Relaxed structures: Au2Cu2SnSb

Biaxial strain was applied to Au2Cu2SnSb in the (001) plane. Positive strain is tensile. Indices refer to the conventional cell of the ordered crystal (I4mm). The atoms and the rest of the lattice relaxed, so that the only stress is the imposed one.

Au2Cu2SnSb (I4mm), -2% biaxial strain in the (001) plane, relaxed in r2SCAN:
{"group": "I4mm", "cell": {"a": 4.126, "c": 12.832}, "sites": [["Au", "2a", 0, 0, 0.1304], ["Au", "2a", 0, 0, 0.8663], ["Cu", "4b", 0, 0.5, 0.0001], ["Sb", "2a", 0, 0, 0.3508], ["Sn", "2a", 0, 0, 0.6522]]}

Au2Cu2SnSb (I4mm), -2% biaxial strain in the (001) plane, relaxed in PBEsol:
{"group": "I4mm", "cell": {"a": 4.073, "c": 12.86}, "sites": [["Au", "2a", 0, 0, 0.1295], ["Au", "2a", 0, 0, 0.868], ["Cu", "4b", 0, 0.5, 0], ["Sb", "2a", 0, 0, 0.3475], ["Sn", "2a", 0, 0, 0.655]]}

Au2Cu2SnSb (I4mm), -2% biaxial strain in the (001) plane, relaxed in HSE06:
{"group": "I4mm", "cell": {"a": 4.113, "c": 12.948}, "sites": [["Au", "2a", 0, 0, 0.1304], ["Au", "2a", 0, 0, 0.8679], ["Cu", "4b", 0, 0.5, 0.4997], ["Sb", "2a", 0, 0, 0.3459], ["Sn", "2a", 0, 0, 0.6564]]}

Au2Cu2SnSb (I4mm), -1% biaxial strain in the (001) plane, relaxed in r2SCAN:
{"group": "I4mm", "cell": {"a": 4.168, "c": 12.661}, "sites": [["Au", "2a", 0, 0, 0.1296], ["Au", "2a", 0, 0, 0.8677], ["Cu", "4b", 0, 0.5, 0], ["Sb", "2a", 0, 0, 0.3513], ["Sn", "2a", 0, 0, 0.6514]]}

Au2Cu2SnSb (I4mm), -1% biaxial strain in the (001) plane, relaxed in PBEsol:
{"group": "I4mm", "cell": {"a": 4.115, "c": 12.694}, "sites": [["Au", "2a", 0, 0, 0.1289], ["Au", "2a", 0, 0, 0.8688], ["Cu", "4b", 0, 0.5, 0.5], ["Sb", "2a", 0, 0, 0.3485], ["Sn", "2a", 0, 0, 0.6539]]}

Au2Cu2SnSb (I4mm), -1% biaxial strain in the (001) plane, relaxed in HSE06:
{"group": "I4mm", "cell": {"a": 4.155, "c": 12.758}, "sites": [["Au", "2a", 0, 0, 0.1302], ["Au", "2a", 0, 0, 0.8685], ["Cu", "4b", 0, 0.5, 0.4997], ["Sb", "2a", 0, 0, 0.3472], ["Sn", "2a", 0, 0, 0.6546]]}

Au2Cu2SnSb (I4mm), +1% biaxial strain in the (001) plane, relaxed in r2SCAN:
{"group": "I4mm", "cell": {"a": 4.253, "c": 12.349}, "sites": [["Au", "2a", 0, 0, 0.1278], ["Au", "2a", 0, 0, 0.8703], ["Cu", "4b", 0, 0.5, 0.4997], ["Sb", "2a", 0, 0, 0.3527], ["Sn", "2a", 0, 0, 0.6498]]}

Au2Cu2SnSb (I4mm), +1% biaxial strain in the (001) plane, relaxed in PBEsol:
{"group": "I4mm", "cell": {"a": 4.198, "c": 12.367}, "sites": [["Au", "2a", 0, 0, 0.1275], ["Au", "2a", 0, 0, 0.871], ["Cu", "4b", 0, 0.5, 0.4997], ["Sb", "2a", 0, 0, 0.3503], ["Sn", "2a", 0, 0, 0.6518]]}

Au2Cu2SnSb (I4mm), +1% biaxial strain in the (001) plane, relaxed in HSE06:
{"group": "I4mm", "cell": {"a": 4.239, "c": 12.497}, "sites": [["Au", "2a", 0, 0, 0.1289], ["Au", "2a", 0, 0, 0.8703], ["Cu", "4b", 0, 0.5, 0.4996], ["Sb", "2a", 0, 0, 0.3495], ["Sn", "2a", 0, 0, 0.6522]]}

Au2Cu2SnSb (I4mm), +2% biaxial strain in the (001) plane, relaxed in r2SCAN:
{"group": "I4mm", "cell": {"a": 4.295, "c": 12.207}, "sites": [["Au", "2a", 0, 0, 0.1269], ["Au", "2a", 0, 0, 0.8716], ["Cu", "4b", 0, 0.5, 0.4994], ["Sb", "2a", 0, 0, 0.3537], ["Sn", "2a", 0, 0, 0.6489]]}

Au2Cu2SnSb (I4mm), +2% biaxial strain in the (001) plane, relaxed in PBEsol:
{"group": "I4mm", "cell": {"a": 4.239, "c": 12.229}, "sites": [["Au", "2a", 0, 0, 0.1268], ["Au", "2a", 0, 0, 0.872], ["Cu", "4b", 0, 0.5, 0.4995], ["Sb", "2a", 0, 0, 0.3513], ["Sn", "2a", 0, 0, 0.6508]]}

Au2Cu2SnSb (I4mm), +2% biaxial strain in the (001) plane, relaxed in HSE06:
{"group": "I4mm", "cell": {"a": 4.281, "c": 12.385}, "sites": [["Au", "2a", 0, 0, 0.1281], ["Au", "2a", 0, 0, 0.8712], ["Cu", "4b", 0, 0.5, 0.4995], ["Sb", "2a", 0, 0, 0.3505], ["Sn", "2a", 0, 0, 0.6512]]}

Au2Cu2SnSb (I4mm), +2% biaxial strain in the (001) plane, other dimensions held, relaxed in r2SCAN:
{"group": "I4mm", "cell": {"a": 4.295, "c": 12.487}, "sites": [["Au", "2a", 0, 0, 0.1267], ["Au", "2a", 0, 0, 0.8711], ["Cu", "4b", 0, 0.5, 0.4995], ["Sb", "2a", 0, 0, 0.3532], ["Sn", "2a", 0, 0, 0.6499]]}

Au2Cu2SnSb (I4mm), +2% biaxial strain in the (001) plane, other dimensions held, relaxed in PBEsol:
{"group": "I4mm", "cell": {"a": 4.239, "c": 12.523}, "sites": [["Au", "2a", 0, 0, 0.1263], ["Au", "2a", 0, 0, 0.872], ["Cu", "4b", 0, 0.5, 0.4996], ["Sb", "2a", 0, 0, 0.3503], ["Sn", "2a", 0, 0, 0.6523]]}

Au2Cu2SnSb (I4mm), +2% biaxial strain in the (001) plane, other dimensions held, relaxed in HSE06:
{"group": "I4mm", "cell": {"a": 4.281, "c": 12.622}, "sites": [["Au", "2a", 0, 0, 0.128], ["Au", "2a", 0, 0, 0.871], ["Cu", "4b", 0, 0.5, 0.4994], ["Sb", "2a", 0, 0, 0.3497], ["Sn", "2a", 0, 0, 0.6524]]}
